Orthorhombic TaRhCu2Ni2 from first principles

TaRhCu2Ni2 was derived from TaRhNi4 (F-43m) by replacing 50% of the Ni by Cu in an ordered pattern.

We optimised the atoms and lattice with plane-wave r2SCAN in our DFT code, keeping the symmetry. For comparison we relaxed it with the hybrid HSE06 (our DFT code) and the machine-learned potential MACE-MPA-0.

Computing times, on virtual CPUs of a shared AMD EPYC server
Method | k-points | One run
r2SCAN (our DFT code) | 11×11×11 | 3.1 min on 1 CPU
r2SCAN (VASP) | 11×11×11 | not given
rMS-RPBEl (VASP) | 11×11×11 | not given
r2SCAN+rVV10 (our DFT code) | 11×11×11 | 94 s on 1 CPU
HSE06 (our DFT code) | 9×9×9 | 83 s on 8 CPUs
MACE-MPA-0 | n/a | under 1 s on 1 CPU
One run is the wall time to compute the 6-atom cell from scratch, at fixed geometry with those k-points, plus any analysis of its bands, orbitals and charges, which differs between methods.

The properties listed below are for a state with no moment on Ni. HSE06 tends to make a metal's bands too wide and its moments too large, so a GGA is often nearer to measurement. The density of states is a broadened average over interpolated bands, and can be 20% or more from the value at the Fermi level itself.

The crystal is orthorhombic (Imm2). Its primitive cell in extended XYZ format, in Å:
6
Lattice="4.6982 -0.0159 -0.0054 2.3353 4.0767 -0.0054 2.34 1.351 3.8213" pbc="T T T"
Ni 4.692 4.075 1.418
Ni 5.875 2.026 1.418
Cu 4.69 2.708 3.327
Cu 3.527 2.036 1.428
Rh 7.022 4.054 2.865
Ta 7.004 4.044 0.013

At 0 K, PBEsol in our DFT code finds no imaginary vibration at the zone centre. Its r2SCAN energy of mixing from TaRhNi4 and TaRhCu4 in the F-43m structure is +14 meV/atom.

Formation energy (eV/atom): r2SCAN gives −0.204, HSE06 gives −0.141, MACE-MPA-0 gives −0.196
Volume per atom (Å³): r2SCAN gives 12.23, HSE06 gives 12.28, MACE-MPA-0 gives 12.59
Bulk modulus (GPa): r2SCAN gives 236, HSE06 gives 223, MACE-MPA-0 gives 209
Density of states within 0.4 eV of E_F (states/eV per atom): r2SCAN gives 0.70, HSE06 gives 0.46
Shear modulus (GPa): r2SCAN gives 105, HSE06 gives 90, MACE-MPA-0 gives 91
Debye temperature from elasticity (K): r2SCAN gives 428, HSE06 gives 398, MACE-MPA-0 gives 401

It has no band gap in r2SCAN. It has none in HSE06 either.